Monoclinic CuAgHgSnSe2Te2 from first principles

This crystal was derived from Ag2HgSnSe2Te2 (Fmm2) by replacing 50% of the Ag by Cu in an ordered pattern.

Structure relaxed by r2SCAN in our DFT code. Relaxed separately: PBEsol (our DFT code), the machine-learned potential PET-OMat-S and the hybrid HSE06 (our DFT code).

Computing times, on virtual CPUs of a shared AMD EPYC server
Method | k-points | One run
r2SCAN (our DFT code) | 6×6×6 | 3.9 min on 1 CPU
PBEsol (our DFT code) | 6×6×6 | 2 min on 1 CPU
LAK (VASP) | 6×6×6 | not given
HSE06 (our DFT code) | 5×5×5 | 87 s on 6 CPUs
HISS+SOC (our DFT code) | 5×5×5 | 6 min on 16 CPUs
PET-OMat-S | n/a | under 1 s on 1 CPU
One run is the wall time to compute the 8-atom cell from scratch, at fixed geometry with those k-points, plus any analysis of its bands, orbitals and charges, which differs between methods.

HSE06 tends to make a metal's bands too wide and its moments too large, so a GGA is often nearer to measurement. The density of states is a broadened average over interpolated bands, and can be 20% or more from the value at the Fermi level itself.

Formation energy (eV/atom): r2SCAN gives −0.238, PBEsol gives −0.160, PET-OMat-S gives −0.203, HSE06 gives −0.299
Volume per atom (Å³): r2SCAN gives 29.16, PBEsol gives 28.33, PET-OMat-S gives 30.06, HSE06 gives 29.33
Bulk modulus (GPa): PBEsol gives 52, PET-OMat-S gives 43
Density of states within 0.4 eV of E_F (states/eV per atom): r2SCAN gives 0.16, PBEsol gives 0.18
Shear modulus (GPa): PBEsol gives 16, PET-OMat-S gives 15
Debye temperature from elasticity (K): PBEsol gives 171, PET-OMat-S gives 166

It has no band gap in r2SCAN.

At 0 K, r2SCAN finds no imaginary vibration at the zone centre.

The crystal is monoclinic (C2). Its primitive cell in fractional coordinates:
a, b, c = 7.476, 7.445, 6.191 Å; α, β, γ = 65.75°, 65.22°, 49.56°
Se 0.6203 0.1712 0.3468
Se 0.1712 0.6203 0.8618
Cu 0.4989 0.4989 0.0011
Ag 0.9995 0.9995 0.5005
Sn 0.269 0.269 0.731
Te 0.384 0.8661 0.1061
Te 0.8661 0.384 0.6439
Hg 0.7652 0.7652 0.2348